Relaxed structures: ScSe

The amount of Re in ScSe was varied, by putting it in place of one Sc atom in cells of 32, 16 and 8 atoms. In each cell the atoms and the lattice relaxed.

ScSe (Fm-3m), relaxed in LDA (Quantum ESPRESSO):
{"group": "Fm-3m", "cell": {"a": 5.341}, "sites": [["Sc", "4a", 0, 0, 0], ["Se", "4b", 0, 0, 0.5]]}

ScSe (Fm-3m), relaxed in HISS (our DFT code):
{"group": "Fm-3m", "cell": {"a": 5.429}, "sites": [["Sc", "4a", 0, 0, 0], ["Se", "4b", 0, 0, 0.5]]}

Re substituting for Sc in ScSe (Fm-3m), 6.25% Re, relaxed in r2SCAN (our DFT code):
32
Lattice="5.4396 -5.5049 5.4396 5.4783 5.563 -5.4194 -5.4194 5.563 5.4783" pbc="T T T"
Se 2.711 2.774 -2.676
Se 5.376 5.358 -2.67
Sc 8.206 2.608 0.015
Se 5.442 2.789 0.021
Se 2.751 5.47 0.006
Sc 5.461 5.61 0.036
Sc 2.741 8.187 0.029
Sc 2.586 2.602 0.094
Sc 0.063 5.773 0.056
Re 0.661 0.988 0.654
Sc 2.543 0.211 2.535
Sc 0.102 2.602 2.579
Se 2.704 -2.708 2.697
Se 5.391 0.021 2.707
Sc 8.156 0.092 2.687
Se -2.669 2.774 2.704
Se 0.014 5.47 2.744
Sc 2.756 5.669 2.748
Sc 0.037 8.187 2.733
Sc 5.53 2.798 2.775
Se 2.836 2.916 2.829
Se 5.471 5.509 2.767
Se 5.282 -2.371 5.274
Se 2.715 0.021 5.383
Se 0.028 2.789 5.435
Se -2.662 5.358 5.368
Sc 2.782 2.798 5.523
Se 5.485 2.941 5.477
Se 2.775 5.509 5.463
Sc 0.043 5.61 5.453
Sc 2.695 0.092 8.149
Sc 0.023 2.608 8.199

Re substituting for Sc in ScSe (Fm-3m), 6.25% Re, relaxed in PBEsol (our DFT code):
32
Lattice="5.3279 -5.4619 5.328 5.3885 5.5219 -5.3285 -5.3285 5.5218 5.3885" pbc="T T T"
Se 5.294 5.312 -2.664
Sc 5.4 0.111 -0.015
Sc 2.542 2.543 0.043
Sc 8.091 2.53 -0.002
Se 5.352 2.816 0.001
Se 2.724 5.39 -0.003
Sc 2.694 8.078 0.038
Sc 0.088 5.811 0.08
Re 0.519 0.95 0.512
Sc 2.505 0.209 2.498
Sc 0.05 2.543 2.535
Sc 7.997 0.161 2.635
Se 2.659 -2.667 2.652
Se 7.999 -2.657 2.684
Se 5.278 -0.017 2.67
Sc 5.411 2.716 2.697
Se 2.743 2.895 2.736
Se 0.005 5.39 2.717
Sc 2.684 5.656 2.676
Sc 0.046 8.078 2.687
Se 5.364 5.418 2.776
Se 5.198 -2.279 5.19
Se 2.677 -0.017 5.271
Se 0.008 2.816 5.344
Se -2.657 5.312 5.287
Sc -0.008 0.111 5.393
Sc 2.704 2.716 5.404
Se 5.373 3.001 5.365
Se 2.783 5.418 5.356
Se 2.691 -2.657 7.992
Sc 2.642 0.161 7.99
Sc 0.005 2.53 8.083

Re substituting for Sc in ScSe (Fm-3m), 6.25% Re, relaxed in HSE06 (our DFT code):
32
Lattice="5.3512 -5.5639 5.3512 5.42 5.6441 -5.3404 -5.3404 5.6441 5.42" pbc="T T T"
Se 5.339 5.408 -2.688
Sc 5.382 0.147 -0.025
Sc 8.202 2.502 0.022
Se 5.421 2.877 0.008
Se 2.749 5.503 0.01
Sc 2.548 2.588 0.05
Sc 0.101 5.969 0.094
Sc 2.698 8.211 0.064
Re 0.54 1.057 0.532
Sc 2.518 0.289 2.511
Sc 0.057 2.588 2.541
Se 2.682 -2.723 2.675
Se 8.035 -2.67 2.703
Se 5.315 0.027 2.681
Sc 8.058 0.246 2.665
Sc 5.455 2.765 2.738
Se 0.017 5.503 2.741
Se 5.411 5.509 2.716
Sc 2.713 5.824 2.706
Sc 0.071 8.211 2.691
Se 2.777 3 2.769
Se 5.212 -2.263 5.205
Se 2.689 0.027 5.308
Se -2.68 5.408 5.331
Sc -0.018 0.147 5.375
Sc 2.745 2.765 5.448
Se 0.016 2.877 5.413
Se 5.405 3.073 5.398
Se 2.723 5.509 5.404
Se 2.71 -2.67 8.028
Sc 2.672 0.246 8.051
Sc 0.03 2.502 8.195

Re substituting for Sc in ScSe (Fm-3m), 6.25% Re, relaxed in HISS (our DFT code):
32
Lattice="5.336 -5.5659 5.336 5.4224 5.6565 -5.3324 -5.3324 5.6565 5.4224" pbc="T T T"
Se 5.344 5.432 -2.705
Se 2.689 2.884 -2.642
Sc 5.34 0.132 -0.028
Sc 8.251 2.474 0.034
Se 5.433 2.862 0.003
Se 2.758 5.529 0.016
Sc 2.526 2.611 0.053
Sc 0.115 6.004 0.107
Sc 2.691 8.234 0.075
Re 0.514 1.1 0.507
Sc 2.521 0.298 2.514
Sc 0.061 2.611 2.519
Se 2.685 -2.746 2.678
Se 5.306 0.07 2.674
Sc 8.045 0.241 2.665
Sc 5.451 2.798 2.739
Se -2.635 2.884 2.682
Se 5.417 5.517 2.668
Sc 2.718 5.825 2.71
Sc 0.083 8.234 2.684
Se 2.775 3.007 2.768
Se 0.024 5.529 2.751
Se 5.201 -2.211 5.193
Sc -0.02 0.132 5.332
Se 2.682 0.07 5.298
Se -2.698 5.432 5.337
Sc 2.747 2.798 5.444
Se 0.01 2.862 5.426
Se 5.394 3.098 5.386
Se 2.675 5.517 5.41
Sc 2.672 0.241 8.038
Sc 0.041 2.474 8.243

Re substituting for Sc in ScSe (Fm-3m), 12.5% Re, relaxed in r2SCAN (our DFT code):
16
Lattice="-0.0864 5.7547 5.4775 5.3914 -0.003 5.3876 5.3824 5.6619 0.0089" pbc="T T T"
Se 2.729 2.819 2.663
Sc 5.425 3.146 2.669
Sc 8.01 5.597 2.767
Se 5.259 5.848 2.763
Sc 2.469 5.561 2.922
Re 0.473 4.68 4.921
Se 5.35 2.911 5.431
Sc 2.493 3.098 5.395
Sc 8.114 3.144 5.356
Sc 5.345 5.555 5.439
Se 8.019 5.845 5.52
Se 2.561 5.96 5.557
Se 5.14 8.167 5.643
Se 5.224 5.956 8.22
Se 8.014 8.575 8.158
Sc 5.388 3.094 8.289

Re substituting for Sc in ScSe (Fm-3m), 12.5% Re, relaxed in PBEsol (our DFT code):
16
Lattice="-0.0555 5.6714 5.1984 5.3697 -0.0552 5.1982 5.3143 5.6158 0.0002" pbc="T T T"
Se 5.203 5.76 2.347
Sc 5.342 3.069 2.517
Se 2.663 2.731 2.579
Sc 2.488 5.461 2.687
Se 5.332 2.798 5.211
Sc 2.558 3.088 5.211
Sc 8.017 3.166 5.211
Sc 5.35 5.426 5.21
Se 7.948 5.831 5.211
Se 2.669 5.971 5.21
Se 5.107 8.032 5.211
Re 5.839 10.329 5.211
Sc 7.803 11.078 7.735
Se 7.977 8.347 7.843
Sc 5.342 3.069 7.904
Se 5.203 5.76 8.075

Re substituting for Sc in ScSe (Fm-3m), 12.5% Re, relaxed in HSE06 (our DFT code):
16
Lattice="-0.1174 5.8536 5.4335 5.3134 -0.0019 5.3114 5.2961 5.7199 0.0184" pbc="T T T"
Se 2.685 2.859 2.63
Sc 5.357 3.264 2.625
Se 5.17 5.964 2.716
Sc 2.42 5.612 2.896
Re 5.678 10.461 4.955
Sc 8.003 3.26 5.269
Se 5.267 2.973 5.36
Sc 2.427 3.192 5.354
Sc 5.28 5.606 5.351
Se 7.915 5.96 5.457
Se 2.482 6.052 5.505
Se 5.023 8.232 5.609
Se 5.124 6.046 8.146
Se 7.865 8.597 8.076
Sc 5.275 3.189 8.201
Sc 7.777 11.372 8.163

Re substituting for Sc in ScSe (Fm-3m), 25% Re, relaxed in r2SCAN (our DFT code):
{"group": "R3m", "cell": {"a": 7.686, "c": 9.416}, "sites": [["Re", "3a", 0, 0, 0.8992], ["Sc", "9b", 0.1827, 0.3655, 0.3522], ["Se", "3a", 0, 0, 0.4929], ["Se", "9b", 0.1836, 0.3672, 0.8391]]}

Re substituting for Sc in ScSe (Fm-3m), 25% Re, relaxed in PBEsol (our DFT code):
{"group": "R3m", "cell": {"a": 7.574, "c": 9.089}, "sites": [["Re", "3a", 0, 0, 0.083], ["Sc", "9b", 0.0294, 0.5147, 0.9801], ["Se", "3a", 0, 0, 0.5058], ["Se", "9b", 0.0393, 0.5197, 0.4973]]}

Re substituting for Sc in ScSe (Fm-3m), 25% Re, relaxed in LDA (Quantum ESPRESSO):
{"group": "R3m", "cell": {"a": 7.506, "c": 8.968}, "sites": [["Re", "3a", 0, 0, 0.0799], ["Sc", "9b", 0.0276, 0.5138, 0.9801], ["Se", "3a", 0, 0, 0.5045], ["Se", "9b", 0.0405, 0.5203, 0.4987]]}

Re substituting for Sc in ScSe (Fm-3m), 25% Re, relaxed in HSE06 (our DFT code):
{"group": "R3m", "cell": {"a": 7.648, "c": 9.31}, "sites": [["Re", "3a", 0, 0, 0.0952], ["Sc", "9b", 0.033, 0.5165, 0.9796], ["Se", "3a", 0, 0, 0.5064], ["Se", "9b", 0.0362, 0.5181, 0.4936]]}

Re substituting for Sc in ScSe (Fm-3m), 25% Re, relaxed in HISS (our DFT code):
{"group": "R3m", "cell": {"a": 7.641, "c": 9.305}, "sites": [["Re", "3a", 0, 0, 0.0956], ["Sc", "9b", 0.0324, 0.5162, 0.9799], ["Se", "3a", 0, 0, 0.5054], ["Se", "9b", 0.0356, 0.5178, 0.4934]]}
